HoMnBO4 (Pmc21)

The starting structure is that of ScNiBO4 (Pmc21), with Sc replaced by Ho, and Ni replaced by Mn.

Method
VASP relaxed the atoms and the lattice in PBE+U, with PBE PAW potentials (B, O, Mn_pv, Ho_3), a 520 eV cutoff, Gaussian smearing of 0.05 eV, U = 3.9 eV on Mn d and 7×2×2 k-points along the computed cell's own vectors. r2SCAN was run once at that geometry, with no U, from the same starting spins. The spins are collinear and spin–orbit coupling is left out, so no moment has an orbital part. An atom's moment is the part within a sphere round it, so the atoms' moments needn't add up to the cell's. In a test, such moments on V to Ni lay typically 0.2 to 0.4 μB from measured ordered moments. In a test, a search of spin orders like the one below ended with antiparallel spins for three in four known antiferromagnets, and with parallel ones for seven in eight ferromagnets.

Computing times, on virtual CPUs of a shared server
Method | k-points | Work | Runs | Total CPU time
PBE+U (VASP) | 7×2×2 | 1 cell of 28 atoms, relaxed | 6 | 2.8 h
r2SCAN (VASP) | 7×2×2 | 1 cell of 28 atoms, fixed geometry | 1 | 52 min
A total includes any relaxation, mostly from another method's geometry, and further runs for band edges, spin states, other properties or references, whose cells and meshes can differ.

The 4f electrons of Ho are frozen in the core, as in Ho³⁺, so no computed moment includes theirs. By Hund's rules the free ion has 10 μB, from spin and orbit together, and a crystal's field can lower that. The PBE+U formation energy is against the pure elements, each relaxed by the same method but with no U on Mn. It includes the fitted corrections of Wang et al. (2021) that the Materials Project uses: −0.687 eV for each O and −1.668 eV for each Mn. In a test on known compounds, such values lay typically 0.05 eV per atom from measured enthalpies, and over 0.18 in one case of ten. It doesn't show whether the crystal is stable against other compounds.

Structure
The crystal is orthorhombic (Pmc21). Its 28-atom cell in extended XYZ format, in Å:
28
Lattice="3.5138 0 0 0 9.8005 0 0 0 9.9614" pbc="T T T"
B 0 6.152 1.798
B 0 3.648 6.779
B 1.757 8.613 8.119
B 1.757 1.187 3.139
O 0 4.973 2.572
O 0 4.827 7.552
O 1.757 9.74 7.285
O 1.757 0.061 2.305
O 0 7.407 2.365
O 0 2.393 7.346
O 1.757 7.316 7.615
O 1.757 2.484 2.634
O 0 1.281 0.134
O 0 8.52 5.114
O 1.757 3.576 9.899
O 1.757 6.225 4.918
O 0 6.041 0.401
O 0 3.759 5.382
O 1.757 8.846 9.495
O 1.757 0.955 4.514
Mn 0 3.101 1.188
Mn 0 6.7 6.168
Mn 0 9.167 0.92
Mn 0 0.634 5.9
Ho 1.757 1.565 8.896
Ho 1.757 8.235 3.916
Ho 1.757 5.5 9.044
Ho 1.757 4.3 4.063

Spin moments in μB, without the 4f electrons of Ho, in the same order of atoms:
PBE+U: 0.00 0.00 −0.01 0.01 0.01 −0.01 0.03 −0.03 −0.01 0.01 −0.03 0.03 0.00 0.00 0.04 −0.04 0.00 0.00 −0.03 0.03 4.62 −4.62 −4.63 4.63 −0.01 0.01 0.01 −0.01
r2SCAN: 0.00 0.00 −0.01 0.01 0.02 −0.02 0.04 −0.04 −0.01 0.01 −0.04 0.04 0.00 0.00 0.07 −0.07 0.00 0.00 −0.05 0.05 4.54 −4.54 −4.56 4.56 −0.01 0.01 0.02 −0.02

Results
Property | Method and value
Net spin moment of the 28-atom cell, without the 4f electrons of Ho | PBE+U gives 0.00 μB, r2SCAN gives 0.00 μB
Formation energy | PBE+U gives −3.066 eV/atom
Volume | PBE+U gives 12.25 Å³ per atom

In PBE+U the state given has antiparallel spins that cancel, and a gap at the computed k-points. Its spins started with sizes of 5 μB on Mn. The crystal was first relaxed from a start with parallel spins, and two other patterns of signs were then tried at that geometry. The lower lay 10 meV per atom of Mn below the first state, so it was relaxed in its turn and is the one given. The first had parallel spins, with a net moment of 20.00 μB for this cell. So small a difference leaves the true order open. The relaxation kept the symmetry of the atoms and their starting spins. Any distortions of under 0.02 Å were then averaged out.